Relaxed structures: InAlAsBi

In InAlAsBi, one As atom in 7 was replaced by Si, Ge or Se. All runs used one cell of 28 atoms, in which the atoms and the lattice relaxed.

InAlAsBi (R3m), relaxed in r2SCAN:
{"group": "R3m", "cell": {"a": 4.414, "c": 21.521}, "sites": [["Al", "3a", 0, 0, 0.3817], ["As", "3a", 0, 0, 0.4958], ["Bi", "3a", 0, 0, 0.0038], ["In", "3a", 0, 0, 0.8687]]}

Si substituting for As in InAlAsBi (R3m), 1 in 7, relaxed in r2SCAN:
{"group": "R3", "cell": {"a": 11.615, "c": 21.699}, "sites": [["Al", "3a", 0, 0, 0.0454], ["Al", "9b", 0.0471, 0.8109, 0.7119], ["Al", "9b", 0.1427, 0.428, 0.0445], ["As", "9b", 0.049, 0.8109, 0.5991], ["As", "9b", 0.1416, 0.4282, 0.9318], ["Bi", "3a", 0, 0, 0.4252], ["Bi", "9b", 0.047, 0.8084, 0.0927], ["Bi", "9b", 0.1415, 0.4271, 0.4265], ["In", "3a", 0, 0, 0.5598], ["In", "9b", 0.0471, 0.8082, 0.227], ["In", "9b", 0.1495, 0.4367, 0.5618], ["Si", "3a", 0, 0, 0.9341]]}

Si substituting for As in InAlAsBi (R3m), 1 in 7, relaxed in PBE:
{"group": "R3", "cell": {"a": 11.755, "c": 21.934}, "sites": [["Al", "3a", 0, 0, 0.0452], ["Al", "9b", 0.0469, 0.8109, 0.7118], ["Al", "9b", 0.1427, 0.428, 0.0445], ["As", "9b", 0.0491, 0.8108, 0.5991], ["As", "9b", 0.1415, 0.4278, 0.9318], ["Bi", "3a", 0, 0, 0.425], ["Bi", "9b", 0.0469, 0.8085, 0.0924], ["Bi", "9b", 0.1415, 0.4272, 0.4263], ["In", "3a", 0, 0, 0.56], ["In", "9b", 0.0473, 0.8084, 0.2272], ["In", "9b", 0.1498, 0.437, 0.562], ["Si", "3a", 0, 0, 0.9342]]}

Ge substituting for As in InAlAsBi (R3m), 1 in 7, relaxed in r2SCAN:
{"group": "R3", "cell": {"a": 11.629, "c": 21.718}, "sites": [["Al", "3a", 0, 0, 0.9531], ["Al", "9b", 0.0479, 0.2385, 0.6223], ["Al", "9b", 0.1443, 0.7139, 0.9547], ["As", "9b", 0.0465, 0.2379, 0.735], ["As", "9b", 0.1442, 0.7152, 0.0675], ["Bi", "3a", 0, 0, 0.5748], ["Bi", "9b", 0.0479, 0.2397, 0.2405], ["Bi", "9b", 0.1413, 0.7139, 0.5738], ["Ge", "3a", 0, 0, 0.0653], ["In", "3a", 0, 0, 0.4401], ["In", "9b", 0.0466, 0.2321, 0.1054], ["In", "9b", 0.1413, 0.7135, 0.4396]]}

Ge substituting for As in InAlAsBi (R3m), 1 in 7, relaxed in PBE:
{"group": "R3", "cell": {"a": 11.775, "c": 21.959}, "sites": [["Al", "3a", 0, 0, 0.0473], ["Al", "9b", 0.0471, 0.811, 0.7119], ["Al", "9b", 0.1429, 0.4283, 0.0443], ["As", "9b", 0.0485, 0.8108, 0.5992], ["As", "9b", 0.1418, 0.4286, 0.9317], ["Bi", "3a", 0, 0, 0.425], ["Bi", "9b", 0.0473, 0.8078, 0.0926], ["Bi", "9b", 0.1414, 0.427, 0.4259], ["Ge", "3a", 0, 0, 0.9349], ["In", "3a", 0, 0, 0.5601], ["In", "9b", 0.047, 0.8081, 0.2272], ["In", "9b", 0.1476, 0.4342, 0.5614]]}

Se substituting for As in InAlAsBi (R3m), 1 in 7, relaxed in r2SCAN:
{"group": "R3", "cell": {"a": 11.759, "c": 21.54}, "sites": [["Al", "3a", 0, 0, 0.0475], ["Al", "9b", 0.048, 0.8086, 0.7135], ["Al", "9b", 0.1429, 0.4296, 0.0474], ["As", "9b", 0.045, 0.808, 0.5996], ["As", "9b", 0.1442, 0.4304, 0.9334], ["Bi", "3a", 0, 0, 0.4254], ["Bi", "9b", 0.0485, 0.8101, 0.0909], ["Bi", "9b", 0.1439, 0.4298, 0.424], ["In", "3a", 0, 0, 0.5609], ["In", "9b", 0.0469, 0.8102, 0.2267], ["In", "9b", 0.1336, 0.4169, 0.559], ["Se", "3a", 0, 0, 0.9326]]}

Se substituting for As in InAlAsBi (R3m), 1 in 7, relaxed in PBE:
{"group": "R3", "cell": {"a": 11.899, "c": 21.782}, "sites": [["Al", "3a", 0, 0, 0.667], ["Al", "9b", 0.0468, 0.2371, 0.3334], ["Al", "9b", 0.1418, 0.7147, 0.6674], ["As", "9b", 0.0472, 0.2363, 0.4472], ["As", "9b", 0.1414, 0.7117, 0.7811], ["Bi", "3a", 0, 0, 0.2891], ["Bi", "9b", 0.0475, 0.2369, 0.9574], ["Bi", "9b", 0.1436, 0.7152, 0.2902], ["In", "3a", 0, 0, 0.1533], ["In", "9b", 0.0499, 0.2497, 0.8221], ["In", "9b", 0.1436, 0.7137, 0.1541], ["Se", "3a", 0, 0, 0.7816]]}
